Relaxed structures: Ni3Fe

One point defect at a time was put into Ni3Fe: Fe vacancy; Ni vacancy; H interstitial. The perfect cell has 32 atoms. Its lattice was held, and the atoms relaxed.

Ni3Fe (Pm-3m), spin-polarized, relaxed in LDA (VASP):
{"group": "Pm-3m", "cell": {"a": 3.45}, "sites": [["Fe", "1a", 0, 0, 0], ["Ni", "3c", 0, 0.5, 0.5]]}

A neutral Fe vacancy in Ni3Fe (Pm-3m), 32-atom cell, spin-polarized, relaxed in LDA (VASP):
{"group": "Pm-3m", "cell": {"a": 6.9}, "sites": [["Fe", "1b", 0.5, 0.5, 0.5], ["Fe", "3c", 0, 0.5, 0.5], ["Fe", "3d", 0, 0, 0.5], ["Ni", "12i", 0, 0.248, 0.248], ["Ni", "12j", 0.2497, 0.2497, 0.5]]}

A neutral Ni vacancy in Ni3Fe (Pm-3m), 32-atom cell, spin-polarized, relaxed in LDA (VASP):
{"group": "P4/mmm", "cell": {"a": 6.9, "c": 6.9}, "sites": [["Fe", "4j", 0.2435, 0.2435, 0], ["Fe", "4k", 0.2504, 0.2504, 0.5], ["Ni", "1b", 0, 0, 0.5], ["Ni", "1c", 0.5, 0.5, 0], ["Ni", "1d", 0.5, 0.5, 0.5], ["Ni", "2e", 0, 0.5, 0.5], ["Ni", "2f", 0, 0.5, 0], ["Ni", "8s", 0, 0.2484, 0.2488], ["Ni", "8t", 0.2495, 0.5, 0.2488]]}

A neutral H interstitial in Ni3Fe (Pm-3m), 32-atom cell, spin-polarized, relaxed in LDA (VASP):
{"group": "Pm-3m", "cell": {"a": 6.9}, "sites": [["Fe", "8g", 0.2513, 0.2513, 0.2513], ["H", "1a", 0, 0, 0], ["Ni", "6e", 0, 0, 0.255], ["Ni", "6f", 0.25, 0.5, 0.5], ["Ni", "12h", 0, 0.2507, 0.5]]}
